Ge2Ni2O5 (P-3m1)

This crystal was modelled from Ge2V2O5 (P-3m1; itself made from Ge2Sb2Te5 by substitution) by replacing V by Ni.

How was it computed?
We optimised the atoms and lattice with plane-wave rev-vdW-DF2 in VASP, keeping the symmetry.

Computing times, on virtual CPUs of a shared server
Method | k-points | One run
rev-vdW-DF2 (VASP) | 13×13×2 | 3.4 min on 12 CPUs
One run is the wall time to compute the 9-atom cell from scratch, at fixed geometry with those k-points, plus any analysis of its bands, orbitals and charges, which differs between methods.

An atom moved by 1.3 Å as the cell relaxed, so its bonds may not be those that it was built with. The cell's proportions changed by 28% as it relaxed. A machine-learned potential finds that this structure, once disturbed, distorts and gains at least 424 meV per atom. The density of states is a broadened average over interpolated bands, and can be 20% or more from the value at the Fermi level itself. rev-vdW-DF2 often misses the gap of magnetic compounds like this one. The spins were started parallel, and another order may lie lower.

Where are the atoms?
The crystal is trigonal (P-3m1). Its primitive cell in extended XYZ format, in Å:
9
Lattice="3.1351 0 0 -1.5676 2.7151 0 0 0 12.6852" pbc="T T T"
O 0 0 0
O 1.568 0.905 10.441
O 0 1.81 2.244
O 0 1.81 7.869
O 1.568 0.905 4.816
Ni 0 0 7.567
Ni 0 0 5.118
Ge 0 1.81 11.265
Ge 1.568 0.905 1.421

What does the calculation predict?
Property | rev-vdW-DF2
Formation energy (eV/atom) | −0.866
Spin moment per atom (μB) | 0.25
Volume per atom (Å³) | 12.00
Density of states at E_F (states/eV per atom) | 0.73

It has no band gap in rev-vdW-DF2, and the states at the Fermi level are mainly Ni d and O p. Local-orbital vdW-DF in the program SIESTA disagrees on the volume per atom, giving 12.90 Å³.